Relaxed structures: Sr2PdPtSn6

In Sr2PdPtSn6, every Sn atom was replaced by Ge, Cd or Pb. Each began in the structure of Sr2PdPtSn6, and the atoms and the lattice relaxed within its symmetry.

Sr2PdPtGe6 (Amm2), relaxed in r2SCAN:
{"group": "Amm2", "cell": {"a": 6.371, "b": 6.362, "c": 10.185}, "sites": [["Ge", "2a", 0, 0, 0.6004], ["Ge", "2b", 0.5, 0, 0.1021], ["Ge", "8f", 0.2505, 0.2492, 0.2486], ["Pd", "2b", 0.5, 0, 0.8578], ["Pt", "2a", 0, 0, 0.3569], ["Sr", "2a", 0, 0, 0.0031], ["Sr", "2b", 0.5, 0, 0.5032]]}

Sr2PdPtGe6 (Amm2), relaxed in HSE06:
{"group": "Amm2", "cell": {"a": 6.345, "b": 6.339, "c": 10.236}, "sites": [["Ge", "2a", 0, 0, 0.5996], ["Ge", "2b", 0.5, 0, 0.1012], ["Ge", "8f", 0.2505, 0.249, 0.2487], ["Pd", "2b", 0.5, 0, 0.8582], ["Pt", "2a", 0, 0, 0.3577], ["Sr", "2a", 0, 0, 0.0033], ["Sr", "2b", 0.5, 0, 0.5033]]}

Sr2PdPtCd6 (Amm2), relaxed in PBEsol (doubtful: two programs disagree under PBEsol):
{"group": "Amm2", "cell": {"a": 6.085, "b": 6.116, "c": 12.812}, "sites": [["Cd", "2a", 0, 0, 0.4035], ["Cd", "2b", 0.5, 0, 0.904], ["Cd", "8f", 0.2503, 0.2496, 0.2491], ["Pd", "2b", 0.5, 0, 0.1128], ["Pt", "2a", 0, 0, 0.6115], ["Sr", "2a", 0, 0, 0.0266], ["Sr", "2b", 0.5, 0, 0.527]]}

Sr2PdPtCd6 (Amm2), relaxed in HSE06:
{"group": "Amm2", "cell": {"a": 6.202, "b": 6.27, "c": 12.98}, "sites": [["Cd", "2a", 0, 0, 0.4053], ["Cd", "2b", 0.5, 0, 0.9042], ["Cd", "8f", 0.2495, 0.2495, 0.248], ["Pd", "2b", 0.5, 0, 0.113], ["Pt", "2a", 0, 0, 0.6126], ["Sr", "2a", 0, 0, 0.027], ["Sr", "2b", 0.5, 0, 0.5278]]}

Sr2PdPtPb6 (Amm2), relaxed in PBEsol:
{"group": "Amm2", "cell": {"a": 7.032, "b": 7.016, "c": 11.601}, "sites": [["Pb", "2a", 0, 0, 0.5857], ["Pb", "2b", 0.5, 0, 0.0863], ["Pb", "8f", 0.2505, 0.2496, 0.7558], ["Pd", "2b", 0.5, 0, 0.8586], ["Pt", "2a", 0, 0, 0.3569], ["Sr", "2a", 0, 0, 0.0053], ["Sr", "2b", 0.5, 0, 0.5019]]}

Sr2PdPtPb6 (Amm2), relaxed in HSE06:
{"group": "Amm2", "cell": {"a": 7.041, "b": 7.021, "c": 11.822}, "sites": [["Pb", "2a", 0, 0, 0.5855], ["Pb", "2b", 0.5, 0, 0.0867], ["Pb", "8f", 0.2501, 0.2497, 0.2556], ["Pd", "2b", 0.5, 0, 0.8609], ["Pt", "2a", 0, 0, 0.3593], ["Sr", "2a", 0, 0, 0.0032], ["Sr", "2b", 0.5, 0, 0.5002]]}

Sr2PdPtPb6 (Amm2), held on the lattice of Sr2PdPtSn6, relaxed in r2SCAN:
{"group": "Amm2", "cell": {"a": 6.872, "b": 6.845, "c": 11.186}, "sites": [["Pb", "2a", 0, 0, 0.5885], ["Pb", "2b", 0.5, 0, 0.087], ["Pb", "8f", 0.2513, 0.2499, 0.7549], ["Pd", "2b", 0.5, 0, 0.8575], ["Pt", "2a", 0, 0, 0.3575], ["Sr", "2a", 0, 0, 0.0048], ["Sr", "2b", 0.5, 0, 0.5029]]}

Sr2PdPtPb6 (Amm2), held on the lattice of Sr2PdPtSn6, relaxed in PBEsol:
{"group": "Amm2", "cell": {"a": 6.818, "b": 6.791, "c": 11.116}, "sites": [["Pb", "2a", 0, 0, 0.589], ["Pb", "2b", 0.5, 0, 0.0869], ["Pb", "8f", 0.2515, 0.2498, 0.7548], ["Pd", "2b", 0.5, 0, 0.8578], ["Pt", "2a", 0, 0, 0.3581], ["Sr", "2a", 0, 0, 0.0043], ["Sr", "2b", 0.5, 0, 0.5026]]}

Sr2PdPtPb6 (Amm2), held on the lattice of Sr2PdPtSn6, relaxed in HSE06:
{"group": "Amm2", "cell": {"a": 6.837, "b": 6.804, "c": 11.26}, "sites": [["Pb", "2a", 0, 0, 0.5884], ["Pb", "2b", 0.5, 0, 0.0869], ["Pb", "8f", 0.2512, 0.2499, 0.2547], ["Pd", "2b", 0.5, 0, 0.8589], ["Pt", "2a", 0, 0, 0.3592], ["Sr", "2a", 0, 0, 0.0036], ["Sr", "2b", 0.5, 0, 0.5019]]}
